Relaxed structures: Bi2RuAlO6

Biaxial strain was applied to Bi2RuAlO6 in the (0001) plane. Positive strain is tensile. The atoms and the rest of the lattice relaxed, so that the only stress is the imposed one.

Bi2RuAlO6 (R-3), spin-polarized, relaxed in r2SCAN (VASP):
{"group": "R-3", "cell": {"a": 5.612, "c": 12.842}, "sites": [["Al", "3a", 0, 0, 0], ["Bi", "6c", 0, 0, 0.2347], ["O", "18f", 0.0328, 0.4423, 0.7571], ["Ru", "3b", 0, 0, 0.5]]}

Bi2RuAlO6 (R-3), +0.5% biaxial strain in the (0001) plane, spin-polarized, relaxed in r2SCAN (VASP):
{"group": "R-3", "cell": {"a": 5.639, "c": 12.801}, "sites": [["Al", "3a", 0, 0, 0], ["Bi", "6c", 0, 0, 0.2345], ["O", "18f", 0.0333, 0.4423, 0.7574], ["Ru", "3b", 0, 0, 0.5]]}

Bi2RuAlO6 (R-3), +0.5% biaxial strain in the (0001) plane, spin-polarized, relaxed in PBEsol (VASP):
{"group": "R-3", "cell": {"a": 5.619, "c": 12.665}, "sites": [["Al", "3a", 0, 0, 0], ["Bi", "6c", 0, 0, 0.2382], ["O", "18f", 0.0299, 0.4398, 0.7573], ["Ru", "3b", 0, 0, 0.5]]}

Bi2RuAlO6 (R-3), +1% biaxial strain in the (0001) plane, spin-polarized, relaxed in r2SCAN (VASP):
{"group": "R-3", "cell": {"a": 5.668, "c": 12.759}, "sites": [["Al", "3a", 0, 0, 0], ["Bi", "6c", 0, 0, 0.2345], ["O", "18f", 0.0337, 0.4422, 0.7577], ["Ru", "3b", 0, 0, 0.5]]}

Bi2RuAlO6 (R-3), +1% biaxial strain in the (0001) plane, spin-polarized, relaxed in PBEsol (VASP):
{"group": "R-3", "cell": {"a": 5.647, "c": 12.615}, "sites": [["Al", "3a", 0, 0, 0], ["Bi", "6c", 0, 0, 0.2383], ["O", "18f", 0.0302, 0.4394, 0.7576], ["Ru", "3b", 0, 0, 0.5]]}

Bi2RuAlO6 (R-3), +1.5% biaxial strain in the (0001) plane, spin-polarized, relaxed in r2SCAN (VASP):
{"group": "R-3", "cell": {"a": 5.696, "c": 12.722}, "sites": [["Al", "3a", 0, 0, 0], ["Bi", "6c", 0, 0, 0.2342], ["O", "18f", 0.0342, 0.4423, 0.758], ["Ru", "3b", 0, 0, 0.5]]}

Bi2RuAlO6 (R-3), +1.5% biaxial strain in the (0001) plane, spin-polarized, relaxed in PBEsol (VASP):
{"group": "R-3", "cell": {"a": 5.675, "c": 12.567}, "sites": [["Al", "3a", 0, 0, 0], ["Bi", "6c", 0, 0, 0.2383], ["O", "18f", 0.0305, 0.439, 0.7578], ["Ru", "3b", 0, 0, 0.5]]}

Bi2RuAlO6 (R-3), +1.5% biaxial strain in the (0001) plane, other dimensions held, spin-polarized, relaxed in r2SCAN (VASP):
{"group": "R-3", "cell": {"a": 5.696, "c": 12.845}, "sites": [["Al", "3a", 0, 0, 0], ["Bi", "6c", 0, 0, 0.2326], ["O", "18f", 0.0344, 0.4433, 0.7581], ["Ru", "3b", 0, 0, 0.5]]}

Bi2RuAlO6 (R-3), +1.5% biaxial strain in the (0001) plane, other dimensions held, spin-polarized, relaxed in PBEsol (VASP):
{"group": "R-3", "cell": {"a": 5.675, "c": 12.717}, "sites": [["Al", "3a", 0, 0, 0], ["Bi", "6c", 0, 0, 0.2362], ["O", "18f", 0.0309, 0.4404, 0.758], ["Ru", "3b", 0, 0, 0.5]]}
